Relaxed structures: TiVFe2

A uniaxial stress strained TiVFe2 along [001]. Positive strain is tensile. The atoms and the rest of the lattice relaxed, so that the only stress is the imposed one.

TiVFe2 (P4/mmm), +1.2% uniaxial strain along [001], spin-polarized, relaxed in PBEsol (VASP):
{"group": "P4/mmm", "cell": {"a": 2.853, "c": 5.859}, "sites": [["Fe", "2g", 0, 0, 0.2391], ["Ti", "1d", 0.5, 0.5, 0.5], ["V", "1c", 0.5, 0.5, 0]]}

TiVFe2 (P4/mmm), +2.4% uniaxial strain along [001], spin-polarized, relaxed in PBEsol (VASP):
{"group": "P4/mmm", "cell": {"a": 2.842, "c": 5.929}, "sites": [["Fe", "2g", 0, 0, 0.238], ["Ti", "1d", 0.5, 0.5, 0.5], ["V", "1c", 0.5, 0.5, 0]]}

TiVFe2 (P4/mmm), +3.6% uniaxial strain along [001], spin-polarized, relaxed in PBEsol (VASP):
{"group": "P4/mmm", "cell": {"a": 2.832, "c": 5.998}, "sites": [["Fe", "2g", 0, 0, 0.2367], ["Ti", "1d", 0.5, 0.5, 0.5], ["V", "1c", 0.5, 0.5, 0]]}

TiVFe2 (P4/mmm), +3.6% uniaxial strain along [001], other dimensions held, spin-polarized, relaxed in PBEsol (VASP):
{"group": "P4/mmm", "cell": {"a": 2.865, "c": 5.998}, "sites": [["Fe", "2g", 0, 0, 0.2367], ["Ti", "1d", 0.5, 0.5, 0.5], ["V", "1c", 0.5, 0.5, 0]]}
